Relaxed structures: Ti3Pt2PdZn2Al

In Ti3Pt2PdZn2Al, every Zn atom was replaced by Cu, Ga or In. Each began in the structure of Ti3Pt2PdZn2Al, and the atoms and the lattice relaxed within its symmetry.

Ti3Pt2PdZn2Al (Amm2), relaxed in HSE06:
{"group": "Amm2", "cell": {"a": 2.815, "b": 12.905, "c": 7.423}, "sites": [["Al", "2b", 0.5, 0, 0.3454], ["Pd", "2a", 0, 0, 0.6301], ["Pt", "4e", 0.5, 0.1635, 0.14], ["Ti", "2a", 0, 0, 0.9997], ["Ti", "4d", 0, 0.1903, 0.4525], ["Zn", "4e", 0.5, 0.1476, 0.7827]]}

Ti3Pt2PdCu2Al (Amm2), relaxed in PBEsol:
{"group": "Amm2", "cell": {"a": 2.767, "b": 12.774, "c": 7.311}, "sites": [["Al", "2b", 0.5, 0, 0.3431], ["Cu", "4e", 0.5, 0.1508, 0.7832], ["Pd", "2a", 0, 0, 0.6295], ["Pt", "4e", 0.5, 0.1619, 0.1405], ["Ti", "2a", 0, 0, 0.99], ["Ti", "4d", 0, 0.191, 0.4578]]}

Ti3Pt2PdCu2Al (Amm2), relaxed in HSE06:
{"group": "Amm2", "cell": {"a": 2.798, "b": 12.819, "c": 7.346}, "sites": [["Al", "2b", 0.5, 0, 0.3456], ["Cu", "4e", 0.5, 0.1507, 0.7828], ["Pd", "2a", 0, 0, 0.6292], ["Pt", "4e", 0.5, 0.1616, 0.1398], ["Ti", "2a", 0, 0, 0.9946], ["Ti", "4d", 0, 0.1903, 0.4555]]}

Ti3Pt2PdGa2Al (Amm2), unstable to distortion according to a learned potential, relaxed in PBEsol:
{"group": "Amm2", "cell": {"a": 3.076, "b": 12.462, "c": 7.162}, "sites": [["Al", "2b", 0.5, 0, 0.3583], ["Ga", "4e", 0.5, 0.1424, 0.7744], ["Pd", "2a", 0, 0, 0.6363], ["Pt", "4e", 0.5, 0.1636, 0.137], ["Ti", "2a", 0, 0, 0.018], ["Ti", "4d", 0, 0.1943, 0.4451]]}

Ti3Pt2PdGa2Al (Amm2), unstable to distortion according to a learned potential, relaxed in HSE06:
{"group": "Amm2", "cell": {"a": 3.024, "b": 12.611, "c": 7.253}, "sites": [["Al", "2b", 0.5, 0, 0.3597], ["Ga", "4e", 0.5, 0.1454, 0.7727], ["Pd", "2a", 0, 0, 0.639], ["Pt", "4e", 0.5, 0.1601, 0.1335], ["Ti", "2a", 0, 0, 0.0205], ["Ti", "4d", 0, 0.1914, 0.447]]}

Ti3Pt2PdIn2Al (Amm2), unstable to distortion according to a learned potential, relaxed in PBEsol:
{"group": "Amm2", "cell": {"a": 3.135, "b": 12.817, "c": 7.417}, "sites": [["Al", "2b", 0.5, 0, 0.6452], ["In", "4e", 0.5, 0.1401, 0.2235], ["Pd", "2a", 0, 0, 0.3851], ["Pt", "4e", 0.5, 0.1605, 0.8569], ["Ti", "2a", 0, 0, 0.9652], ["Ti", "4d", 0, 0.1918, 0.559]]}

Ti3Pt2PdIn2Al (Amm2), unstable to distortion according to a learned potential, relaxed in HSE06:
{"group": "Amm2", "cell": {"a": 3.088, "b": 12.915, "c": 7.544}, "sites": [["Al", "2b", 0.5, 0, 0.6443], ["In", "4e", 0.5, 0.1421, 0.2243], ["Pd", "2a", 0, 0, 0.3849], ["Pt", "4e", 0.5, 0.1579, 0.8606], ["Ti", "2a", 0, 0, 0.9608], ["Ti", "4d", 0, 0.1896, 0.5573]]}
